Relaxed structures: MnFeCo3Ni3

In MnFeCo3Ni3, one Mn atom in 4 was replaced by Cr or Cu. All runs used one cell of 32 atoms, in which the atoms and the lattice relaxed.

MnFeCo3Ni3 (Pmmm), spin-polarized, relaxed in r2SCAN:
{"group": "Pmmm", "cell": {"a": 3.434, "b": 3.644, "c": 7.153}, "sites": [["Co", "1f", 0.5, 0.5, 0], ["Co", "2r", 0, 0.5, 0.2552], ["Fe", "1c", 0, 0, 0.5], ["Mn", "1a", 0, 0, 0], ["Ni", "1h", 0.5, 0.5, 0.5], ["Ni", "2s", 0.5, 0, 0.2594]]}

MnFeCo3Ni3 (Pmmm), spin-polarized, relaxed in PBEsol:
{"group": "Pmmm", "cell": {"a": 3.464, "b": 3.513, "c": 6.921}, "sites": [["Co", "1f", 0.5, 0.5, 0], ["Co", "2s", 0.5, 0, 0.2486], ["Fe", "1c", 0, 0, 0.5], ["Mn", "1a", 0, 0, 0], ["Ni", "1h", 0.5, 0.5, 0.5], ["Ni", "2r", 0, 0.5, 0.2528]]}

Cr substituting for Mn in MnFeCo3Ni3 (Pmmm), 1 in 4, spin-polarized, relaxed in r2SCAN (doubtful):
{"group": "Fmmm", "cell": {"a": 7.171, "b": 13.554, "c": 14.661}, "sites": [["Co", "16m", 0, 0.1264, 0.3748], ["Co", "16m", 0, 0.1269, 0.1236], ["Co", "16n", 0.248, 0, 0.123], ["Cr", "4a", 0, 0, 0], ["Fe", "8c", 0, 0.25, 0.25], ["Fe", "8h", 0, 0.2476, 0.5], ["Mn", "4b", 0, 0, 0.5], ["Mn", "8i", 0, 0, 0.2486], ["Ni", "16j", 0.25, 0.25, 0.1257], ["Ni", "16k", 0.25, 0.127, 0.25], ["Ni", "16o", 0.2478, 0.1274, 0]]}

Cr substituting for Mn in MnFeCo3Ni3 (Pmmm), 1 in 4, spin-polarized, relaxed in PBEsol (doubtful):
{"group": "Fmmm", "cell": {"a": 7.033, "b": 13.831, "c": 13.843}, "sites": [["Co", "16m", 0, 0.124, 0.1237], ["Co", "16m", 0, 0.1245, 0.376], ["Co", "16o", 0.247, 0.1231, 0], ["Cr", "4a", 0, 0, 0], ["Fe", "8c", 0, 0.25, 0.25], ["Fe", "8i", 0, 0, 0.2507], ["Mn", "4b", 0, 0, 0.5], ["Mn", "8h", 0, 0.2499, 0], ["Ni", "16j", 0.25, 0.25, 0.1259], ["Ni", "16k", 0.25, 0.125, 0.25], ["Ni", "16n", 0.2489, 0, 0.1258]]}

Cu substituting for Mn in MnFeCo3Ni3 (Pmmm), 1 in 4, spin-polarized, relaxed in r2SCAN (doubtful: the cells may differ in a second way, such as a distortion that only some of them made, so their differences needn't come from the stated change):
{"group": "Fmmm", "cell": {"a": 7.217, "b": 13.368, "c": 14.745}, "sites": [["Co", "16m", 0, 0.1257, 0.3746], ["Co", "16m", 0, 0.1267, 0.1236], ["Co", "16n", 0.2457, 0, 0.1222], ["Cu", "4a", 0, 0, 0], ["Fe", "8c", 0, 0.25, 0.25], ["Fe", "8h", 0, 0.2469, 0.5], ["Mn", "4b", 0, 0, 0.5], ["Mn", "8i", 0, 0, 0.2489], ["Ni", "16j", 0.25, 0.25, 0.126], ["Ni", "16k", 0.25, 0.1262, 0.25], ["Ni", "16o", 0.248, 0.1272, 0]]}

Cu substituting for Mn in MnFeCo3Ni3 (Pmmm), 1 in 4, spin-polarized, relaxed in PBEsol (doubtful: it relaxed to a cell whose proportions differ from the given one's by over 8%):
{"group": "Fmmm", "cell": {"a": 7.016, "b": 13.825, "c": 13.959}, "sites": [["Co", "16m", 0, 0.1241, 0.3751], ["Co", "16m", 0, 0.1249, 0.1256], ["Co", "16n", 0.2481, 0, 0.1249], ["Cu", "4a", 0, 0, 0], ["Fe", "8c", 0, 0.25, 0.25], ["Fe", "8h", 0, 0.2484, 0.5], ["Mn", "4b", 0, 0, 0.5], ["Mn", "8i", 0, 0, 0.2506], ["Ni", "16j", 0.25, 0.25, 0.1252], ["Ni", "16k", 0.25, 0.1264, 0.25], ["Ni", "16o", 0.2498, 0.1265, 0]]}
